Mn3Fe3GaGe (P4mm)

The starting structure is that of Mn3Ge (Pm-3m), with half of the Ge replaced by Ga and half of the Mn replaced by Fe in one ordered arrangement.

VASP relaxed the cell in PBE, with PBE PAW potentials (Mn_pv, Fe, Ga_d, Ge_d), a 500 eV cutoff, Gaussian smearing of 0.1 eV. That geometry also served for r2SCAN (VASP). A copy was also relaxed with the machine-learned potential MACE-MPA-0.

Computing times, on virtual CPUs of a shared server
Method | k-points | One run
PBE (VASP) | 10×10×5 | 3.7 min on 6 CPUs
r2SCAN (VASP) | 10×10×5 | 5.7 min on 6 CPUs
MACE-MPA-0 | n/a | under 1 s on 1 CPU
One run is the wall time to compute the 8-atom cell from scratch, at fixed geometry with those k-points, plus any analysis of its bands, orbitals and charges, which differs between methods.

The formation energy's elemental references include antiferromagnetic fcc Mn. Bulk Mn3Fe3GaGe was computed with parallel spins. At its relaxed geometry under PBE, one antiparallel start ends about 115 meV per magnetic atom higher, and no other order was tried.

The crystal is tetragonal (P4mm). Its primitive cell in POSCAR format:
Mn3Fe3GaGe
1.0
-3.6254 0 0
0 -3.6254 0
0 0 7.3753
Mn Fe Ga Ge
3 3 1 1
Direct
0.5 0.5 0.9985
0.5 0 0.2505
0 0.5 0.2505
0.5 0.5 0.5019
0.5 0 0.7487
0 0.5 0.7487
0 0 0.4999
0 0 0.0013

Property | PBE | MACE-MPA-0 | r2SCAN
Formation energy (eV/atom) | −0.083 | −0.072 | n/a
Spin moment per atom (μB) | 1.49 | n/a | 2.03
Volume per atom (Å³) | 12.12 | 12.42 | n/a
Bulk modulus (GPa) | n/a | 108 | n/a

It has no band gap in PBE, and the states at the Fermi level are mainly Mn d and Fe d.

At 0 K, MACE-MPA-0 finds no imaginary vibration in a supercell of 32 atoms.